ZnGa2SeTe3 (P1)

This crystal was modelled from ZnAl2SeTe3 (P1) by replacing Al by Ga.

The geometry is from PBEsol (VASP, 450 eV cutoff). Values from the hybrid HSE06 (VASP), the machine-learned potential PET-OMat-S and r2SCAN (GPAW) follow a separate relaxation.

Computing times, on virtual CPUs of a shared Intel Xeon server
Method | k-points | One run
PBEsol (VASP) | 5×5×4 | not given
r2SCAN (GPAW) | 5×5×4 | 3.2 min on 4 CPUs
HSEsol (VASP) | 3×3×2 | not given
HSE06 (VASP) | 3×3×2 | not given
PET-OMat-S | n/a | under 1 s on 1 CPU
One run is the wall time to compute the 7-atom cell from scratch, at fixed geometry with those k-points, plus any analysis of its bands, orbitals and charges, which differs between methods. Semilocal runs correct the energies, forces and stresses of HSEsol (VASP) and HSE06 (VASP) for a coarse k-mesh, and a single run's time leaves them out.

Spin-orbit coupling is left out of the properties listed below, though the crystal holds Te. The HSE06 k-mesh is coarse, which can put its gap about 0.05 eV off.

The crystal is triclinic (P1). Its primitive cell in POSCAR format:
ZnGa2SeTe3
1.0
5.8359 0.0055 -0.0064
-0.0996 5.8479 0.0062
-2.7904 -2.9625 5.7657
Ga Zn Se Te
2 1 1 3
Direct
0.2468 0.7227 0.4868
0.4812 0.4811 0.0006
0.0015 0.0042 0.0021
0.3826 0.3594 0.257
0.0819 0.5802 0.7262
0.6265 0.1262 0.7236
0.8591 0.8889 0.2704

Zn has 1 Se at 2.47 and 3 Te at 2.63 to 2.65 Å; Ga has 1 Se at 2.45 and 3 Te at 2.62 to 2.64 Å.

Band gap (eV): PBEsol gives 0.93, HSE06 gives 1.83, r2SCAN gives 1.41
Formation energy (eV/atom): PBEsol gives −0.390, HSE06 gives −0.556, PET-OMat-S gives −0.443
Volume per atom (Å³): PBEsol gives 28.11, HSE06 gives 29.24, PET-OMat-S gives 30.06, r2SCAN gives 28.96
Bulk modulus (GPa): PBEsol gives 36, PET-OMat-S gives 30, r2SCAN gives 37
Harmonic-mean electron mass (m_e): PBEsol gives 0.184, HSE06 gives 0.207
Harmonic-mean hole mass (m_e): PBEsol gives 0.20, HSE06 gives 0.27

In PBEsol the gap is indirect; the valence edge is mainly Te p.

At 0 K, PBEsol finds no imaginary vibration at the zone centre.